Nb4W3 (Cm)

The starting structure is a calculated one from the Alexandria database (agm005533608).

Our DFT code relaxed the cell in r2SCAN, with our DFT code's soft PAW datasets, plane waves to 500 eV, Gaussian smearing of 0.1 eV. That geometry also served for the hybrid HSE06 (our DFT code). A copy was also relaxed with PBEsol (our DFT code).

Computing times, on virtual CPUs of a shared AMD EPYC server
Method | k-points | One run
r2SCAN (our DFT code) | 12×12×5 | 2.4 min on 2 CPUs
r2SCAN (VASP) | 12×12×5 | not given
PBEsol (our DFT code) | 12×12×5 | 1.8 min on 1 CPU
r2SCAN+SOC (our DFT code) | 12×12×5 | 2.2 min on 4 CPUs
HSE06 (our DFT code) | 11×11×5 | 1.9 min on 8 CPUs
One run is the wall time to compute the 7-atom cell from scratch, at fixed geometry with those k-points, plus any analysis of its bands, orbitals and charges, which differs between methods.

HSE06 tends to make a metal's bands too wide and its moments too large, so a GGA is often nearer to measurement. The density of states is a broadened average over interpolated bands, and can be 20% or more from the value at the Fermi level itself.

data_Nb4W3
_symmetry_space_group_name_H-M 'Cm'
_symmetry_Int_Tables_number 8
_cell_length_a 10.271
_cell_length_b 3.221
_cell_length_c 7.247
_cell_angle_alpha 90
_cell_angle_beta 97.93
_cell_angle_gamma 90
loop_
_atom_site_label
_atom_site_fract_x
_atom_site_fract_y
_atom_site_fract_z
Nb1 0.9998 0 0.0001
Nb2 0.8591 0 0.5681
Nb3 0.7166 0 0.1483
Nb4 0.2825 0 0.8538
W1 0.5737 0 0.7093
W2 0.4318 0 0.2888
W3 0.1389 0 0.4292

Formation energy (eV/atom): r2SCAN gives −0.038, PBEsol gives −0.048
Volume per atom (Å³): r2SCAN gives 16.96, PBEsol gives 16.60
Bulk modulus (GPa): PBEsol gives 236
Density of states at E_F (states/eV per atom): r2SCAN gives 0.75, HSE06 gives 0.68, PBEsol gives 0.72
Shear modulus (GPa): PBEsol gives 77
Debye temperature from elasticity (K): PBEsol gives 317

It has no band gap in r2SCAN, and the states at the Fermi level are mainly Nb d and W d. It has none in HSE06 either.

At 0 K, PBEsol finds no imaginary vibration at the zone centre.